Relaxed structures: BaTeI

Films of BaTeI with (010) faces were cut to different thicknesses. Each has the bulk's composition, and bare surfaces. Indices refer to the conventional cell of the ordered crystal (Immm). The in-plane lattice was held at the bulk's, and all atoms relaxed.

BaTeI (Immm), relaxed in HSE06:
{"group": "Immm", "cell": {"a": 4.904, "b": 6.724, "c": 16.305}, "sites": [["Ba", "4i", 0, 0, 0.3633], ["I", "4j", 0, 0.5, 0.2904], ["Te", "4g", 0, 0.294, 0]]}

The (010) surface of BaTeI (Immm), 6.5 Å film, relaxed in HSE06:
12
Lattice="16.3078 0 0 0 4.9035 0 0 0 19.041" pbc="T T F"
Te 0 0 6.774
I 4.572 0 7.623
I 11.736 0 7.623
Ba 2.228 2.452 8.232
Ba 14.08 2.452 8.232
Te 0 0 9.54
Te 8.154 2.452 9.501
Ba 5.926 0 10.809
Ba 10.382 0 10.809
I 3.582 2.452 11.418
I 12.726 2.452 11.418
Te 8.154 2.452 12.267

The (010) surface of BaTeI (Immm), 6.5 Å film, relaxed in PBEsol:
12
Lattice="16.007 0 0 0 4.8183 0 0 0 19.041" pbc="T T F"
Te 0 0 6.798
I 4.53 0 7.654
I 11.477 0 7.654
Ba 2.197 2.409 8.235
Ba 13.81 2.409 8.235
Te 8.004 2.409 9.48
Te 0 0 9.561
Ba 5.806 0 10.806
Ba 10.201 0 10.806
I 3.473 2.409 11.388
I 12.534 2.409 11.388
Te 8.004 2.409 12.243

The (010) surface of BaTeI (Immm), 6.5 Å film, relaxed in r2SCAN:
12
Lattice="16.3067 0 0 0 4.9108 0 0 0 19.041" pbc="T T F"
Te 0 0 6.739
I 4.602 0 7.626
I 11.704 0 7.626
Ba 2.238 2.455 8.205
Ba 14.069 2.455 8.205
Te 0 0 9.518
Te 8.153 2.455 9.523
Ba 5.915 0 10.836
Ba 10.391 0 10.836
I 3.551 2.455 11.415
I 12.756 2.455 11.415
Te 8.153 2.455 12.302

The (010) surface of BaTeI (Immm), 9.7 Å film, relaxed in HSE06:
18
Lattice="16.3078 0 0 0 4.9035 0 0 0 22.2904" pbc="T T F"
Te 0 0 6.41
I 4.648 0 7.724
I 11.66 0 7.724
Ba 2.26 2.452 7.882
Ba 14.048 2.452 7.882
Te 0 0 9.177
Te 8.154 2.452 9.763
Ba 5.921 0 11.145
Ba 10.386 0 11.145
I 3.398 2.452 11.145
I 12.91 2.452 11.145
Te 8.154 2.452 12.528
Te 0 0 13.113
Ba 2.26 2.452 14.408
Ba 14.048 2.452 14.408
I 4.648 0 14.567
I 11.66 0 14.567
Te 0 0 15.881

The (010) surface of BaTeI (Immm), 9.7 Å film, relaxed in PBEsol:
18
Lattice="16.007 0 0 0 4.8183 0 0 0 22.2904" pbc="T T F"
Te 0 0 6.545
I 4.595 0 7.809
I 11.412 0 7.809
Ba 2.221 2.409 7.961
Ba 13.786 2.409 7.961
Te 0 0 9.317
Te 8.004 2.409 9.763
Ba 5.808 0 11.145
Ba 10.199 0 11.145
I 3.314 2.409 11.145
I 12.693 2.409 11.145
Te 8.004 2.409 12.527
Te 0 0 12.973
Ba 2.221 2.409 14.33
Ba 13.786 2.409 14.33
I 4.595 0 14.482
I 11.412 0 14.482
Te 0 0 15.746

The (010) surface of BaTeI (Immm), 9.7 Å film, relaxed in r2SCAN:
18
Lattice="16.3067 0 0 0 4.9108 0 0 0 22.2904" pbc="T T F"
Te 0 0 6.406
I 4.67 0 7.723
I 11.637 0 7.723
Ba 2.268 2.455 7.875
Ba 14.039 2.455 7.875
Te 0 0 9.188
Te 8.153 2.455 9.756
Ba 5.915 0 11.145
Ba 10.392 0 11.145
I 3.381 2.455 11.145
I 12.926 2.455 11.145
Te 8.153 2.455 12.534
Te 0 0 13.103
Ba 2.268 2.455 14.416
Ba 14.039 2.455 14.416
I 4.67 0 14.567
I 11.637 0 14.567
Te 0 0 15.884

The (010) surface of BaTeI (Immm), 13.0 Å film, relaxed in HSE06:
24
Lattice="16.3078 0 0 0 4.9035 0 0 0 25.5398" pbc="T T F"
Te 0 0 6.451
I 4.624 0 7.616
I 11.683 0 7.616
Ba 2.241 2.452 7.92
Ba 14.066 2.452 7.92
Te 0 0 9.219
Te 8.154 2.452 9.574
Ba 5.916 0 10.938
Ba 10.391 0 10.938
I 3.408 2.452 11.172
I 12.9 2.452 11.172
Te 8.154 2.452 12.34
Te 0 0 13.2
I 4.746 0 14.368
I 11.561 0 14.368
Ba 2.237 2.452 14.602
Ba 14.07 2.452 14.602
Te 0 0 15.966
Te 8.154 2.452 16.321
Ba 5.912 0 17.62
Ba 10.395 0 17.62
I 3.529 2.452 17.924
I 12.778 2.452 17.924
Te 8.154 2.452 19.089

The (010) surface of BaTeI (Immm), 13.0 Å film, relaxed in PBEsol:
24
Lattice="16.007 0 0 0 4.8183 0 0 0 25.5398" pbc="T T F"
Te 0 0 6.632
I 4.574 0 7.747
I 11.433 0 7.747
Ba 2.204 2.409 8.046
Ba 13.803 2.409 8.046
Te 0 0 9.407
Te 8.004 2.409 9.675
Ba 5.806 0 11.01
Ba 10.201 0 11.01
I 3.325 2.409 11.224
I 12.682 2.409 11.224
Te 8.004 2.409 12.448
Te 0 0 13.092
I 4.678 0 14.315
I 11.329 0 14.315
Ba 2.197 2.409 14.53
Ba 13.81 2.409 14.53
Te 0 0 15.865
Te 8.004 2.409 16.132
Ba 5.799 0 17.494
Ba 10.208 0 17.494
I 3.43 2.409 17.792
I 12.577 2.409 17.792
Te 8.004 2.409 18.907

The (010) surface of BaTeI (Immm), 13.0 Å film, relaxed in r2SCAN:
24
Lattice="16.3067 0 0 0 4.9108 0 0 0 25.5398" pbc="T T F"
Te 0 0 6.443
I 4.648 0 7.618
I 11.659 0 7.618
Ba 2.25 2.455 7.909
Ba 14.057 2.455 7.909
Te 0 0 9.226
Te 8.153 2.455 9.591
Ba 5.911 0 10.952
Ba 10.395 0 10.952
I 3.391 2.455 11.17
I 12.916 2.455 11.17
Te 8.153 2.455 12.371
Te 0 0 13.169
I 4.762 0 14.37
I 11.544 0 14.37
Ba 2.242 2.455 14.587
Ba 14.065 2.455 14.587
Te 0 0 15.949
Te 8.153 2.455 16.314
Ba 5.904 0 17.631
Ba 10.403 0 17.631
I 3.506 2.455 17.922
I 12.801 2.455 17.922
Te 8.153 2.455 19.097

The (010) surface of BaTeI (Immm), 16.2 Å film, relaxed in HSE06:
30
Lattice="16.3078 0 0 0 4.9035 0 0 0 28.7891" pbc="T T F"
Te 0 0 6.349
I 4.636 0 7.578
I 11.672 0 7.578
Ba 2.25 2.452 7.817
Ba 14.058 2.452 7.817
Te 0 0 9.118
Te 8.154 2.452 9.567
Ba 5.928 0 10.941
Ba 10.38 0 10.941
I 3.422 2.452 11.069
I 12.886 2.452 11.069
Te 8.154 2.452 12.334
Te 0 0 13.01
I 4.758 0 14.395
I 11.55 0 14.395
Ba 2.244 2.452 14.395
Ba 14.064 2.452 14.395
Te 0 0 15.779
Te 8.154 2.452 16.455
I 3.422 2.452 17.72
I 12.886 2.452 17.72
Ba 5.928 0 17.848
Ba 10.38 0 17.848
Te 8.154 2.452 19.222
Te 0 0 19.671
Ba 2.25 2.452 20.972
Ba 14.058 2.452 20.972
I 4.636 0 21.211
I 11.672 0 21.211
Te 0 0 22.44

The (010) surface of BaTeI (Immm), 16.2 Å film, relaxed in PBEsol:
30
Lattice="16.007 0 0 0 4.8183 0 0 0 28.7891" pbc="T T F"
Te 0 0 6.586
I 4.587 0 7.77
I 11.42 0 7.77
Ba 2.214 2.409 7.996
Ba 13.793 2.409 7.996
Te 0 0 9.362
Te 8.004 2.409 9.724
Ba 5.817 0 11.069
Ba 10.19 0 11.069
I 3.339 2.409 11.169
I 12.668 2.409 11.169
Te 8.004 2.409 12.497
Te 0 0 13.002
I 4.684 0 14.395
I 11.323 0 14.395
Ba 2.195 2.409 14.395
Ba 13.812 2.409 14.395
Te 0 0 15.788
Te 8.004 2.409 16.292
I 3.339 2.409 17.62
I 12.668 2.409 17.62
Ba 5.817 0 17.721
Ba 10.19 0 17.721
Te 8.004 2.409 19.065
Te 0 0 19.427
Ba 2.214 2.409 20.793
Ba 13.793 2.409 20.793
I 4.587 0 21.019
I 11.42 0 21.019
Te 0 0 22.203

The (010) surface of BaTeI (Immm), 16.2 Å film, relaxed in r2SCAN:
30
Lattice="16.3067 0 0 0 4.9108 0 0 0 28.7891" pbc="T T F"
Te 0 0 6.344
I 4.661 0 7.585
I 11.646 0 7.585
Ba 2.259 2.455 7.809
Ba 14.048 2.455 7.809
Te 0 0 9.127
Te 8.153 2.455 9.588
Ba 5.922 0 10.958
Ba 10.385 0 10.958
I 3.404 2.455 11.07
I 12.903 2.455 11.07
Te 8.153 2.455 12.37
Te 0 0 13.002
I 4.77 0 14.395
I 11.536 0 14.395
Ba 2.247 2.455 14.395
Ba 14.06 2.455 14.395
Te 0 0 15.787
Te 8.153 2.455 16.419
I 3.404 2.455 17.719
I 12.903 2.455 17.719
Ba 5.922 0 17.831
Ba 10.385 0 17.831
Te 8.153 2.455 19.201
Te 0 0 19.662
Ba 2.259 2.455 20.98
Ba 14.048 2.455 20.98
I 4.661 0 21.205
I 11.646 0 21.205
Te 0 0 22.445
